Relaxed structures: GeSi4C2

One point defect at a time was put into GeSi4C2: Si vacancy (site 4 of 8); Si vacancy (site 7 of 8); H interstitial. The perfect cell has 42 atoms. Its lattice was held, and the atoms relaxed.

A neutral Si vacancy (site 4 of 8) in GeSi4C2 (Cm), 42-atom cell, relaxed in r2SCAN:
41
Lattice="-5.0833 -2.9343 -0.0019 -0.0005 5.8694 -0.0019 1.6825 -0.9714 -20.2835" pbc="T T T"
C -3.407 0.008 -19.614
C -0.02 0.012 -19.62
C -1.711 2.947 -19.614
Si -1.711 0.988 -19.051
Si -3.406 -1.947 -19.048
Si -0.017 3.924 -19.048
Si -3.399 -1.951 -16.689
Si -1.704 0.984 -16.697
Si -0.01 3.92 -16.689
C -1.703 -0.967 -16.122
C -3.393 1.959 -16.124
C -0.014 1.958 -16.122
Si -1.696 -0.959 -14.215
Si -0.017 1.948 -14.215
Si -3.382 1.953 -14.219
Ge -3.41 -0.008 -13.044
Ge 0.017 -0.01 -13.032
Ge -1.698 2.958 -13.044
Ge -3.337 0.022 -10.537
Ge -0.034 0.019 -10.515
Ge -1.688 2.878 -10.537
C -1.687 0.974 -10.05
C -3.374 -1.955 -9.942
C 0.006 3.899 -9.942
Si -3.344 -1.912 -8.03
Si -0.016 3.852 -8.03
Si -1.621 -0.501 -7.161
Si -0.377 1.655 -7.161
Si -3.086 1.782 -7.149
Si -1.699 -0.946 -4.82
Si -0.03 1.944 -4.82
Si -3.404 1.965 -4.82
C -3.413 0.004 -4.228
C -0.009 0.005 -4.194
C -1.709 2.954 -4.228
Si -3.407 0.002 -2.331
Si -0.006 0.003 -2.307
Si -1.705 2.95 -2.331
Si -1.709 0.987 -1.253
Si -3.396 -1.948 -1.238
Si -0.01 3.915 -1.238

A neutral Si vacancy (site 4 of 8) in GeSi4C2 (Cm), 42-atom cell, relaxed in PBEsol:
41
Lattice="-4.9674 -2.8681 -0.0011 0.0001 5.736 -0.0011 1.6484 -0.9517 -20.6905" pbc="T T T"
C -3.32 0.004 -20.015
C -0.008 0.004 -20.016
C -1.664 2.873 -20.015
Si -3.32 -1.908 -19.43
Si -1.663 0.96 -19.433
Si -0.008 3.829 -19.43
Si -1.662 0.96 -17.055
Si -3.318 -1.908 -17.048
Si -0.007 3.828 -17.048
C -1.662 -0.95 -16.47
C -3.316 1.914 -16.471
C -0.009 1.915 -16.47
Si -1.661 -0.927 -14.564
Si -3.296 1.903 -14.565
Si -0.027 1.902 -14.564
Ge -3.34 -0.01 -13.261
Ge 0.018 -0.01 -13.258
Ge -1.661 2.897 -13.261
Ge -3.278 0.021 -10.709
Ge -0.037 0.021 -10.705
Ge -1.657 2.828 -10.709
C -1.658 0.957 -10.2
C -3.313 -1.911 -10.117
C -0.002 3.824 -10.117
Si -3.311 -1.909 -8.205
Si -0.002 3.822 -8.205
Si -1.654 -0.512 -7.264
Si -2.935 1.694 -7.265
Si -0.384 1.688 -7.264
Si -1.657 -0.943 -4.911
Si -3.304 1.908 -4.913
Si -0.012 1.907 -4.911
C -3.32 -0.003 -4.311
C 0.005 -0.003 -4.308
C -1.658 2.877 -4.311
Si -3.317 -0.001 -2.415
Si 0.003 -0.002 -2.413
Si -1.657 2.873 -2.415
Si -3.313 -1.911 -1.227
Si -1.657 0.957 -1.235
Si -0.002 3.824 -1.227

A neutral Si vacancy (site 7 of 8) in GeSi4C2 (Cm), 42-atom cell, relaxed in r2SCAN:
41
Lattice="-5.0833 -2.9343 -0.0019 -0.0005 5.8694 -0.0019 1.6825 -0.9714 -20.2835" pbc="T T T"
C -0.06 0.007 -19.562
C -1.737 2.91 -19.563
C -3.413 0.007 -19.348
Si -3.447 -2.045 -18.97
Si -0.126 3.939 -18.97
Si -1.543 1.087 -18.744
Si 1.022 0.609 -16.767
C -0.56 1.654 -16.792
Si -0.675 3.548 -16.768
C -2.436 -2.056 -15.875
C 0.374 -1.05 -15.878
Si -1.158 1.309 -14.966
Si -3.267 2.2 -14.752
Si -1.444 -0.962 -14.744
Ge 0.698 0.681 -13.119
Ge -0.763 3.223 -13.126
Ge -3.393 0.01 -13.033
Ge 0.23 0.141 -10.669
Ge -1.464 3.079 -10.672
Ge -3.183 0.129 -10.62
C -3.169 -1.83 -9.96
C -1.477 1.115 -10.006
C 0.212 4.055 -9.954
Si -3.21 -1.862 -8.087
Si -1.517 1.093 -8.12
Si 0.167 4.037 -8.078
Si -1.543 -0.859 -7.006
Si -3.213 2.05 -6.998
Si 0.163 2.058 -7.018
Si -1.624 -0.925 -4.663
Si -3.313 2.005 -4.65
Si 0.071 2.007 -4.669
C -3.342 0.043 -4.097
C 0.055 0.034 -4.1
C -1.613 2.991 -4.09
Si -3.411 0.004 -2.188
Si -0.013 -0.007 -2.191
Si -1.629 2.98 -2.175
Si -3.393 -1.986 -1.155
Si -1.729 1 -1.157
Si 0.04 3.947 -0.997

A neutral Si vacancy (site 7 of 8) in GeSi4C2 (Cm), 42-atom cell, relaxed in PBEsol:
41
Lattice="-4.9674 -2.8681 -0.0011 0.0001 5.736 -0.0011 1.6484 -0.9517 -20.6905" pbc="T T T"
C -0.056 0.003 -19.969
C -1.691 2.837 -19.969
C -3.302 0.017 -19.681
Si -3.352 -2.008 -19.351
Si -0.113 3.854 -19.35
Si -1.525 1.043 -19.152
C -0.688 1.526 -17.343
Si 0.94 0.521 -17.136
Si -0.744 3.439 -17.137
C -2.451 -2.033 -16.17
C 0.316 -1.089 -16.169
Si -1.204 1.227 -15.512
Si -1.41 -0.998 -15.017
Si -3.235 2.164 -15.019
Ge 0.537 0.685 -13.353
Ge -3.222 0.066 -13.293
Ge -0.807 3.013 -13.348
Ge 0.273 0.163 -10.862
Ge -1.39 3.045 -10.858
Ge -3.059 0.16 -10.84
C -1.398 1.119 -10.183
C -3.053 -1.751 -10.144
C 0.259 3.991 -10.145
Si -3.096 -1.783 -8.279
Si -1.44 1.092 -8.309
Si 0.217 3.975 -8.279
Si -1.455 -0.815 -7.075
Si -3.09 2.037 -7.067
Si 0.196 2.045 -7.086
Si -1.576 -0.901 -4.722
Si -3.221 1.968 -4.711
Si 0.077 1.963 -4.728
C 0.074 0.04 -4.175
C -3.248 0.051 -4.177
C -1.563 2.928 -4.154
Si -3.354 0.001 -2.272
Si -0.021 -0.03 -2.27
Si -1.546 2.935 -2.241
Si -3.313 -1.95 -1.15
Si -1.693 0.979 -1.151
Si 0.061 3.864 -0.933

A neutral H interstitial in GeSi4C2 (Cm), 42-atom cell, relaxed in r2SCAN:
43
Lattice="-5.0833 -2.9343 -0.0019 -0.0005 5.8694 -0.0019 1.6825 -0.9714 -20.2835" pbc="T T T"
C -3.44 0.028 -19.58
C -0.049 0.03 -19.579
C -1.747 2.965 -19.581
Si -1.745 1.008 -19.023
Si -0.051 3.942 -19.023
Si -3.439 -1.927 -18.949
Si -1.744 1.007 -16.689
Si -0.05 3.941 -16.689
Si -3.438 -1.928 -16.521
C -1.654 -0.898 -16.14
C -3.438 1.882 -16.142
C -0.139 2.036 -16.14
H -3.438 -1.928 -14.852
Si -1.792 -0.977 -14.253
Si -3.439 2.041 -14.255
Si -0.001 1.957 -14.252
Ge -0.088 0.006 -13.077
Ge -3.438 0.073 -13.079
Ge -1.705 2.941 -13.08
Ge -3.434 0.031 -10.658
Ge -0.049 0.024 -10.656
Ge -1.736 2.959 -10.659
C -3.434 -1.93 -10.026
C -1.739 1.004 -10.014
C -0.045 3.939 -10.014
Si -3.433 -1.931 -8.132
Si -1.739 1.004 -8.122
Si -0.045 3.938 -8.122
Si -1.741 -0.954 -7.059
Si -3.433 1.985 -7.061
Si -0.042 1.981 -7.059
Si -1.736 -0.955 -4.72
Si -3.43 1.981 -4.722
Si -0.041 1.98 -4.72
C -3.43 0.024 -4.172
C -0.041 0.023 -4.17
C -1.736 2.958 -4.172
Si -3.423 0.027 -2.266
Si -0.04 0.016 -2.264
Si -1.74 2.961 -2.266
Si -3.436 -1.929 -1.193
Si -1.727 1.005 -1.192
Si -0.04 3.927 -1.192

A neutral H interstitial in GeSi4C2 (Cm), 42-atom cell, relaxed in PBEsol:
43
Lattice="-4.9674 -2.8681 -0.0011 0.0001 5.736 -0.0011 1.6484 -0.9517 -20.6905" pbc="T T T"
C -3.358 0.022 -19.976
C -0.043 0.029 -19.975
C -1.706 2.897 -19.975
Si -3.358 -1.885 -19.37
Si -1.702 0.983 -19.415
Si -0.046 3.851 -19.415
Si -1.701 0.982 -17.061
Si -0.045 3.85 -17.061
Si -3.357 -1.886 -16.974
C -1.655 -0.903 -16.496
C -3.357 1.885 -16.498
C -0.092 1.965 -16.496
H -3.356 -1.887 -15.025
Si -1.782 -0.976 -14.595
Si 0.033 1.893 -14.594
Si -3.357 2.031 -14.596
Ge -0.107 -0.01 -13.293
Ge -3.357 0.098 -13.294
Ge -1.64 2.859 -13.293
Ge -3.351 0.026 -10.851
Ge -0.042 0.021 -10.849
Ge -1.693 2.889 -10.85
C -3.351 -1.889 -10.21
C -1.695 0.979 -10.205
C -0.039 3.847 -10.205
Si -3.352 -1.889 -8.321
Si -1.695 0.979 -8.316
Si -0.04 3.847 -8.316
Si -1.697 -0.933 -7.137
Si -3.352 1.936 -7.138
Si -0.039 1.934 -7.136
Si -1.695 -0.933 -4.792
Si -3.351 1.934 -4.793
Si -0.039 1.935 -4.791
C -3.35 0.022 -4.248
C -0.039 0.022 -4.247
C -1.695 2.891 -4.248
Si -3.345 0.025 -2.349
Si -0.038 0.016 -2.347
Si -1.701 2.894 -2.349
Si -3.357 -1.886 -1.179
Si -1.689 0.982 -1.18
Si -0.039 3.839 -1.18
